Computed properties of BaV4O6 (P4/mmm)

BaV4O6 was modelled from BaNb4O6 (P4/mmm) by replacing Nb by V.

How was it computed?
r2SCAN: meta-GGA DFT (VASP), gave the structure
PBEsol: plane-wave DFT (VASP), relaxed for itself
SevenNet-l3i5: machine-learned potential, relaxed for itself

Computing times, on virtual CPUs of a shared Intel Xeon server
Method | k-points | One run
r2SCAN (VASP) | 8×8×4 | not given
PBEsol (VASP) | 8×8×4 | not given
SevenNet-l3i5 | n/a | 1.3 s on 1 CPU
PBEsol+DMFT (w2dynamics) | 10×10×4 | 12 min on 8 CPUs
One run is the wall time to compute the 11-atom cell from scratch, at fixed geometry with those k-points, plus any analysis of its bands, orbitals and charges, which differs between methods. DMFT's k-points and times are for primitive cells, which can have fewer atoms, and one run covers its bands and all the iterations of its loop.

In a related crystal, the reflectance at 589 nm still moved on a denser k-mesh. Optical values are for the mean permittivity over polarisations, from direct transitions, broadened by 0.1 eV or more, and lack excitons, local fields and phonons. They have a k-mesh of their own (12×12×6), which can leave them a few per cent off. Free electrons have Gaussian fillings of 0.2 eV here, and an assumed damping of 0.1 eV. In tests on known metals, the reflectance of orange or red light was typically 5 points off, but up to 30 in coloured ones such as copper and gold. In tests on known crystals, the index and extinction at 193 nm were typically 0.1 off, and at times 0.6.

Where are the atoms?
The crystal is tetragonal (P4/mmm). Its primitive cell in JSON:
{"lattice_angstrom": [[3.9152, 0.0, 0.0], [0.0, 3.9152, 0.0], [0.0, 0.0, 7.8501]], "species": ["O", "O", "O", "O", "O", "O", "V", "V", "V", "V", "Ba"], "fractional": [[0.0, 0.0, 0.5], [0.5, 0.5, 0.0], [0.0, 0.5, 0.2555], [0.0, 0.5, 0.7445], [0.5, 0.0, 0.2555], [0.5, 0.0, 0.7445], [0.0, 0.5, 0.5], [0.5, 0.0, 0.5], [0.5, 0.5, 0.2568], [0.5, 0.5, 0.7432], [0.0, 0.0, 0.0]]}

What does the calculation predict?
Property | r2SCAN | PBEsol | SevenNet-l3i5
Formation energy (eV/atom) | −2.625 | −2.507 | n/a
Volume per atom (Å³) | 10.94 | 10.73 | 12.24
Reflectance at 589 nm (%) | 49.6 | 49.4 | n/a
Refractive index at 589 nm | 2.47 | 2.32 | n/a
Extinction coefficient at 193 nm | 0.97 | 1.12 | n/a
Bulk modulus (GPa) | n/a | n/a | 104

It has no band gap in r2SCAN, and the states at the Fermi level are mainly V d. Dynamical mean-field theory (PBEsol+DMFT in w2dynamics; U = 5.8 eV and J = 0.64 eV on V d; a static U of 8 eV on O p) describes the paramagnet at 600 K. Such results depend on U and J, and some true Mott insulators stay metals. The paramagnet is a Fermi liquid. It has a mass enhancement of 1.9 and unscreened d moments of up to 0.9 μB. These are doubtful, since the loop parted the V sites' d counts by 0.4 electrons, which may be an artefact of its fixed density.

What is known of its stability?
At 0 K, SevenNet-l3i5 finds no imaginary vibration in a supercell of 44 atoms.